Relaxed structures: LiNbO3

In LiNbO3, one Li atom in 8 was replaced by Si, Ag or Bi. All runs used one cell of 40 atoms, in which the atoms and the lattice relaxed.

Si substituting for Li in LiNbO3 (R3c), 1 in 8, spin-polarized, relaxed in r2SCAN:
{"group": "R3", "cell": {"a": 10.232, "c": 13.919}, "sites": [["Li", "3a", 0, 0, 0.5058], ["Li", "9b", 0.1622, 0.3382, 0.8198], ["Li", "9b", 0.1638, 0.3424, 0.33], ["Nb", "3a", 0, 0, 0.2219], ["Nb", "3a", 0, 0, 0.7156], ["Nb", "9b", 0.1624, 0.8241, 0.0449], ["Nb", "9b", 0.1635, 0.3338, 0.5461], ["O", "9b", 0.0083, 0.6839, 0.4508], ["O", "9b", 0.0111, 0.1436, 0.107], ["O", "9b", 0.0148, 0.3645, 0.6153], ["O", "9b", 0.0219, 0.8567, 0.615], ["O", "9b", 0.139, 0.4705, 0.1222], ["O", "9b", 0.1534, 0.1487, 0.9593], ["O", "9b", 0.1687, 0.1582, 0.2853], ["O", "9b", 0.172, 0.0198, 0.7784], ["Si", "3a", 0, 0, 0.0198]]}

Si substituting for Li in LiNbO3 (R3c), 1 in 8, spin-polarized, relaxed in PBEsol (doubtful):
{"group": "R3", "cell": {"a": 10.217, "c": 13.921}, "sites": [["Li", "3a", 0, 0, 0.5043], ["Li", "9b", 0.1623, 0.3356, 0.8141], ["Li", "9b", 0.166, 0.3439, 0.3304], ["Nb", "3a", 0, 0, 0.2196], ["Nb", "3a", 0, 0, 0.7085], ["Nb", "9b", 0.1631, 0.8237, 0.0435], ["Nb", "9b", 0.164, 0.3383, 0.5442], ["O", "9b", 0.007, 0.6869, 0.4538], ["O", "9b", 0.0114, 0.1447, 0.1073], ["O", "9b", 0.0129, 0.3169, 0.9507], ["O", "9b", 0.0245, 0.8569, 0.6169], ["O", "9b", 0.1394, 0.4697, 0.1223], ["O", "9b", 0.1546, 0.1503, 0.9606], ["O", "9b", 0.1704, 0.1556, 0.2859], ["O", "9b", 0.1715, 0.0227, 0.7811], ["Si", "3a", 0, 0, 0.0203]]}

Si substituting for Li in LiNbO3 (R3c), 1 in 8, spin-polarized, relaxed in r2SCAN+rVV10:
{"group": "R3", "cell": {"a": 10.198, "c": 13.874}, "sites": [["Li", "3a", 0, 0, 0.5056], ["Li", "9b", 0.1618, 0.3382, 0.821], ["Li", "9b", 0.1636, 0.3426, 0.3304], ["Nb", "3a", 0, 0, 0.2219], ["Nb", "3a", 0, 0, 0.7158], ["Nb", "9b", 0.1625, 0.8239, 0.0448], ["Nb", "9b", 0.1639, 0.3334, 0.5461], ["O", "9b", 0.0075, 0.6581, 0.1174], ["O", "9b", 0.0104, 0.1437, 0.1069], ["O", "9b", 0.0141, 0.364, 0.615], ["O", "9b", 0.0203, 0.8557, 0.6151], ["O", "9b", 0.1403, 0.4722, 0.1221], ["O", "9b", 0.1533, 0.149, 0.9588], ["O", "9b", 0.169, 0.1597, 0.2849], ["O", "9b", 0.1724, 0.0191, 0.7784], ["Si", "3a", 0, 0, 0.0196]]}

Ag substituting for Li in LiNbO3 (R3c), 1 in 8, relaxed in r2SCAN:
{"group": "R3", "cell": {"a": 10.425, "c": 13.903}, "sites": [["Ag", "3a", 0, 0, 0.9656], ["Li", "3a", 0, 0, 0.4998], ["Li", "9b", 0.0021, 0.5048, 0.9994], ["Li", "9b", 0.164, 0.8295, 0.8341], ["Nb", "3a", 0, 0, 0.2178], ["Nb", "3a", 0, 0, 0.7211], ["Nb", "9b", 0.0084, 0.5034, 0.2174], ["Nb", "9b", 0.1662, 0.3351, 0.052], ["O", "9b", 0.001, 0.3112, 0.9501], ["O", "9b", 0.0039, 0.6942, 0.4469], ["O", "9b", 0.0068, 0.1889, 0.4483], ["O", "9b", 0.0088, 0.7936, 0.9448], ["O", "9b", 0.0176, 0.8596, 0.6158], ["O", "9b", 0.0221, 0.1683, 0.1183], ["O", "9b", 0.1681, 0.1429, 0.2828], ["O", "9b", 0.1711, 0.0252, 0.7839]]}

Ag substituting for Li in LiNbO3 (R3c), 1 in 8, relaxed in PBEsol:
{"group": "R3", "cell": {"a": 10.401, "c": 13.846}, "sites": [["Ag", "3a", 0, 0, 0.9636], ["Li", "3a", 0, 0, 0.4994], ["Li", "9b", 0.0022, 0.5049, 0.9989], ["Li", "9b", 0.1642, 0.8291, 0.8337], ["Nb", "3a", 0, 0, 0.2173], ["Nb", "3a", 0, 0, 0.7202], ["Nb", "9b", 0.0077, 0.5024, 0.2165], ["Nb", "9b", 0.1659, 0.3345, 0.0514], ["O", "9b", 0.0018, 0.3115, 0.9504], ["O", "9b", 0.0041, 0.6947, 0.4475], ["O", "9b", 0.0068, 0.1895, 0.4487], ["O", "9b", 0.0088, 0.7946, 0.9454], ["O", "9b", 0.0188, 0.8605, 0.6163], ["O", "9b", 0.0222, 0.1677, 0.1191], ["O", "9b", 0.1686, 0.1426, 0.2835], ["O", "9b", 0.1719, 0.026, 0.7836]]}

Ag substituting for Li in LiNbO3 (R3c), 1 in 8, relaxed in r2SCAN+rVV10:
{"group": "R3", "cell": {"a": 10.382, "c": 13.853}, "sites": [["Ag", "3a", 0, 0, 0.9653], ["Li", "3a", 0, 0, 0.4998], ["Li", "9b", 0.0021, 0.5046, 0.9992], ["Li", "9b", 0.1638, 0.8293, 0.8337], ["Nb", "3a", 0, 0, 0.2175], ["Nb", "3a", 0, 0, 0.7212], ["Nb", "9b", 0.0087, 0.5034, 0.2173], ["Nb", "9b", 0.1663, 0.3352, 0.0518], ["O", "9b", 0.0015, 0.3129, 0.9503], ["O", "9b", 0.0043, 0.6932, 0.447], ["O", "9b", 0.0071, 0.1876, 0.4483], ["O", "9b", 0.0092, 0.7941, 0.9449], ["O", "9b", 0.0161, 0.8586, 0.6161], ["O", "9b", 0.0206, 0.168, 0.1182], ["O", "9b", 0.1681, 0.1443, 0.2829], ["O", "9b", 0.1715, 0.024, 0.7842]]}

Bi substituting for Li in LiNbO3 (R3c), 1 in 8, spin-polarized, relaxed in r2SCAN:
{"group": "R3", "cell": {"a": 10.551, "c": 13.834}, "sites": [["Bi", "3a", 0, 0, 0.9749], ["Li", "3a", 0, 0, 0.5064], ["Li", "9b", 0.0025, 0.5085, 0.4914], ["Li", "9b", 0.1647, 0.8273, 0.3278], ["Nb", "3a", 0, 0, 0.2091], ["Nb", "3a", 0, 0, 0.7189], ["Nb", "9b", 0.0135, 0.5021, 0.2129], ["Nb", "9b", 0.171, 0.8236, 0.0441], ["O", "9b", 0.0017, 0.3117, 0.9537], ["O", "9b", 0.0027, 0.1855, 0.4531], ["O", "9b", 0.006, 0.7899, 0.9499], ["O", "9b", 0.0065, 0.7022, 0.4505], ["O", "9b", 0.0219, 0.8626, 0.6235], ["O", "9b", 0.0275, 0.1625, 0.109], ["O", "9b", 0.1662, 0.1411, 0.2809], ["O", "9b", 0.1678, 0.0265, 0.7954]]}

Bi substituting for Li in LiNbO3 (R3c), 1 in 8, spin-polarized, relaxed in PBEsol:
{"group": "R3", "cell": {"a": 10.544, "c": 13.767}, "sites": [["Bi", "3a", 0, 0, 0.9726], ["Li", "3a", 0, 0, 0.5061], ["Li", "9b", 0.0012, 0.5081, 0.4893], ["Li", "9b", 0.1634, 0.8269, 0.3263], ["Nb", "3a", 0, 0, 0.2066], ["Nb", "3a", 0, 0, 0.7186], ["Nb", "9b", 0.0133, 0.5025, 0.212], ["Nb", "9b", 0.1719, 0.8246, 0.0426], ["O", "9b", 0.0018, 0.1859, 0.4543], ["O", "9b", 0.002, 0.3112, 0.9548], ["O", "9b", 0.0052, 0.7889, 0.951], ["O", "9b", 0.0067, 0.704, 0.4511], ["O", "9b", 0.0232, 0.8637, 0.6248], ["O", "9b", 0.0278, 0.1627, 0.1096], ["O", "9b", 0.166, 0.1398, 0.2811], ["O", "9b", 0.1674, 0.0268, 0.797]]}

Bi substituting for Li in LiNbO3 (R3c), 1 in 8, spin-polarized, relaxed in r2SCAN+rVV10:
{"group": "R3", "cell": {"a": 10.515, "c": 13.786}, "sites": [["Bi", "3a", 0, 0, 0.9733], ["Li", "3a", 0, 0, 0.5062], ["Li", "9b", 0.0012, 0.5073, 0.4904], ["Li", "9b", 0.1639, 0.8277, 0.3271], ["Nb", "3a", 0, 0, 0.2087], ["Nb", "3a", 0, 0, 0.7188], ["Nb", "9b", 0.0138, 0.5024, 0.2128], ["Nb", "9b", 0.1715, 0.8239, 0.0441], ["O", "9b", 0.0018, 0.3134, 0.954], ["O", "9b", 0.0029, 0.1837, 0.4532], ["O", "9b", 0.006, 0.7899, 0.9504], ["O", "9b", 0.0064, 0.7012, 0.4508], ["O", "9b", 0.0204, 0.8614, 0.6239], ["O", "9b", 0.0258, 0.1625, 0.109], ["O", "9b", 0.166, 0.1424, 0.2808], ["O", "9b", 0.1678, 0.0254, 0.7964]]}
